Relaxed structures: SrAg3Al2

In SrAg3Al2, every Ag atom was replaced by Cu, Cd or Au. Each began in the structure of SrAg3Al2, and the atoms and the lattice relaxed within its symmetry.

SrAg3Al2 (P6/mmm), relaxed in PBEsol+D3(BJ) (VASP):
{"group": "P6/mmm", "cell": {"a": 5.644, "c": 4.19}, "sites": [["Ag", "3g", 0, 0.5, 0.5], ["Al", "2c", "1/3", "2/3", 0], ["Sr", "1a", 0, 0, 0]]}

SrAg3Al2 (P6/mmm), relaxed in MS-PBEl (VASP):
{"group": "P6/mmm", "cell": {"a": 5.874, "c": 4.17}, "sites": [["Ag", "3g", 0, 0.5, 0.5], ["Al", "2c", "1/3", "2/3", 0], ["Sr", "1a", 0, 0, 0]]}

SrAg3Al2 (P6/mmm), relaxed in r2SCAN+SOC (our DFT code):
{"group": "P6/mmm", "cell": {"a": 5.79, "c": 4.264}, "sites": [["Ag", "3g", 0, 0.5, 0.5], ["Al", "2c", "1/3", "2/3", 0], ["Sr", "1a", 0, 0, 0]]}

SrCu3Al2 (P6/mmm), relaxed in PBEsol (our DFT code):
{"group": "P6/mmm", "cell": {"a": 5.4, "c": 3.974}, "sites": [["Al", "2c", "1/3", "2/3", 0], ["Cu", "3g", 0, 0.5, 0.5], ["Sr", "1a", 0, 0, 0]]}

SrCu3Al2 (P6/mmm), relaxed in PBEsol+D3(BJ) (VASP):
{"group": "P6/mmm", "cell": {"a": 5.31, "c": 3.941}, "sites": [["Al", "2c", "1/3", "2/3", 0], ["Cu", "3g", 0, 0.5, 0.5], ["Sr", "1a", 0, 0, 0]]}

SrCu3Al2 (P6/mmm), relaxed in MS-PBEl (VASP):
{"group": "P6/mmm", "cell": {"a": 5.548, "c": 3.912}, "sites": [["Al", "2c", "1/3", "2/3", 0], ["Cu", "3g", 0, 0.5, 0.5], ["Sr", "1a", 0, 0, 0]]}

SrCu3Al2 (P6/mmm), relaxed in r2SCAN+SOC (our DFT code):
{"group": "P6/mmm", "cell": {"a": 5.448, "c": 3.981}, "sites": [["Al", "2c", "1/3", "2/3", 0], ["Cu", "3g", 0, 0.5, 0.5], ["Sr", "1a", 0, 0, 0]]}

SrCu3Al2 (P6/mmm), relaxed in HSE06 (our DFT code):
{"group": "P6/mmm", "cell": {"a": 5.505, "c": 4.029}, "sites": [["Al", "2c", "1/3", "2/3", 0], ["Cu", "3g", 0, 0.5, 0.5], ["Sr", "1a", 0, 0, 0]]}

SrCd3Al2 (P6/mmm), unstable to distortion according to a learned potential, relaxed in PBEsol (our DFT code):
{"group": "P6/mmm", "cell": {"a": 5.967, "c": 4.445}, "sites": [["Al", "2c", "1/3", "2/3", 0], ["Cd", "3g", 0, 0.5, 0.5], ["Sr", "1a", 0, 0, 0]]}

SrCd3Al2 (P6/mmm), unstable to distortion according to a learned potential, relaxed in PBEsol+D3(BJ) (VASP):
{"group": "P6/mmm", "cell": {"a": 5.865, "c": 4.394}, "sites": [["Al", "2c", "1/3", "2/3", 0], ["Cd", "3g", 0, 0.5, 0.5], ["Sr", "1a", 0, 0, 0]]}

SrCd3Al2 (P6/mmm), unstable to distortion according to a learned potential, relaxed in MS-PBEl (VASP):
{"group": "P6/mmm", "cell": {"a": 6.081, "c": 4.453}, "sites": [["Al", "2c", "1/3", "2/3", 0], ["Cd", "3g", 0, 0.5, 0.5], ["Sr", "1a", 0, 0, 0]]}

SrCd3Al2 (P6/mmm), unstable to distortion according to a learned potential, relaxed in r2SCAN+SOC (our DFT code):
{"group": "P6/mmm", "cell": {"a": 6.041, "c": 4.455}, "sites": [["Al", "2c", "1/3", "2/3", 0], ["Cd", "3g", 0, 0.5, 0.5], ["Sr", "1a", 0, 0, 0]]}

SrCd3Al2 (P6/mmm), unstable to distortion according to a learned potential, relaxed in HSE06 (our DFT code):
{"group": "P6/mmm", "cell": {"a": 6.076, "c": 4.483}, "sites": [["Al", "2c", "1/3", "2/3", 0], ["Cd", "3g", 0, 0.5, 0.5], ["Sr", "1a", 0, 0, 0]]}

SrAu3Al2 (P6/mmm), unstable to distortion according to a learned potential, relaxed in PBEsol (our DFT code):
{"group": "P6/mmm", "cell": {"a": 5.904, "c": 3.971}, "sites": [["Al", "2c", "1/3", "2/3", 0], ["Au", "3g", 0, 0.5, 0.5], ["Sr", "1a", 0, 0, 0]]}

SrAu3Al2 (P6/mmm), unstable to distortion according to a learned potential, relaxed in PBEsol+D3(BJ) (VASP):
{"group": "P6/mmm", "cell": {"a": 5.8, "c": 3.955}, "sites": [["Al", "2c", "1/3", "2/3", 0], ["Au", "3g", 0, 0.5, 0.5], ["Sr", "1a", 0, 0, 0]]}

SrAu3Al2 (P6/mmm), unstable to distortion according to a learned potential, relaxed in MS-PBEl (VASP):
{"group": "P6/mmm", "cell": {"a": 5.962, "c": 3.956}, "sites": [["Al", "2c", "1/3", "2/3", 0], ["Au", "3g", 0, 0.5, 0.5], ["Sr", "1a", 0, 0, 0]]}

SrAu3Al2 (P6/mmm), unstable to distortion according to a learned potential, relaxed in r2SCAN+SOC (our DFT code):
{"group": "P6/mmm", "cell": {"a": 5.933, "c": 3.971}, "sites": [["Al", "2c", "1/3", "2/3", 0], ["Au", "3g", 0, 0.5, 0.5], ["Sr", "1a", 0, 0, 0]]}

SrAu3Al2 (P6/mmm), unstable to distortion according to a learned potential, relaxed in HSE06 (our DFT code):
{"group": "P6/mmm", "cell": {"a": 5.884, "c": 4.08}, "sites": [["Al", "2c", "1/3", "2/3", 0], ["Au", "3g", 0, 0.5, 0.5], ["Sr", "1a", 0, 0, 0]]}

SrCd3Al2 (P6/mmm), held on the lattice of SrAg3Al2, relaxed in r2SCAN (our DFT code):
{"group": "P6/mmm", "cell": {"a": 5.792, "c": 4.266}, "sites": [["Al", "2c", "1/3", "2/3", 0], ["Cd", "3g", 0, 0.5, 0.5], ["Sr", "1a", 0, 0, 0]]}

SrCd3Al2 (P6/mmm), held on the lattice of SrAg3Al2, relaxed in PBEsol (our DFT code):
{"group": "P6/mmm", "cell": {"a": 5.738, "c": 4.232}, "sites": [["Al", "2c", "1/3", "2/3", 0], ["Cd", "3g", 0, 0.5, 0.5], ["Sr", "1a", 0, 0, 0]]}

SrCd3Al2 (P6/mmm), held on the lattice of SrAg3Al2, relaxed in PBEsol+D3(BJ) (VASP):
{"group": "P6/mmm", "cell": {"a": 5.644, "c": 4.19}, "sites": [["Al", "2c", "1/3", "2/3", 0], ["Cd", "3g", 0, 0.5, 0.5], ["Sr", "1a", 0, 0, 0]]}

SrCd3Al2 (P6/mmm), held on the lattice of SrAg3Al2, relaxed in MS-PBEl (VASP):
{"group": "P6/mmm", "cell": {"a": 5.874, "c": 4.17}, "sites": [["Al", "2c", "1/3", "2/3", 0], ["Cd", "3g", 0, 0.5, 0.5], ["Sr", "1a", 0, 0, 0]]}

SrCd3Al2 (P6/mmm), held on the lattice of SrAg3Al2, relaxed in r2SCAN+SOC (our DFT code):
{"group": "P6/mmm", "cell": {"a": 5.79, "c": 4.264}, "sites": [["Al", "2c", "1/3", "2/3", 0], ["Cd", "3g", 0, 0.5, 0.5], ["Sr", "1a", 0, 0, 0]]}

SrCd3Al2 (P6/mmm), held on the lattice of SrAg3Al2, relaxed in HSE06 (our DFT code):
{"group": "P6/mmm", "cell": {"a": 5.817, "c": 4.303}, "sites": [["Al", "2c", "1/3", "2/3", 0], ["Cd", "3g", 0, 0.5, 0.5], ["Sr", "1a", 0, 0, 0]]}
